Relaxed structures: SnGeSe4

Sheets with different numbers of (100) layers were taken from layered SnGeSe4, stacked as in the bulk. Indices refer to the conventional cell of the ordered crystal (P2/m). On the hexagonal axes of the simpler crystal in which Ge and Sn aren't told apart, (100) is of the type {0001}. Each sheet stands free in vacuum, and its atoms and in-plane lattice relaxed.

A sheet of SnGeSe4 (P2/m), 1 layer, relaxed in PBE+D3(BJ) (GPAW):
6
Lattice="6.4317 0 0 0 3.7075 0 0 0 16.1592" pbc="T T F"
Se 2.226 0 6.544
Se 5.265 1.854 6.505
Sn 0 0 8.08
Ge 3.216 1.854 8.08
Se 4.206 0 9.615
Se 1.167 1.854 9.654

A sheet of SnGeSe4 (P2/m), 2 layers, relaxed in PBE+D3(BJ) (GPAW):
12
Lattice="6.4493 0 0 0 3.711 0 0 0 22.0778" pbc="T T F"
Se 2.227 0 6.531
Se 5.284 1.855 6.488
Sn 0 0 8.065
Ge 3.229 1.855 8.059
Se 4.221 0 9.587
Se 1.166 1.855 9.645
Se 5.287 1.855 12.433
Se 2.232 0 12.49
Sn 0.003 0 14.013
Ge 3.223 1.855 14.019
Se 4.226 0 15.546
Se 1.168 1.855 15.59
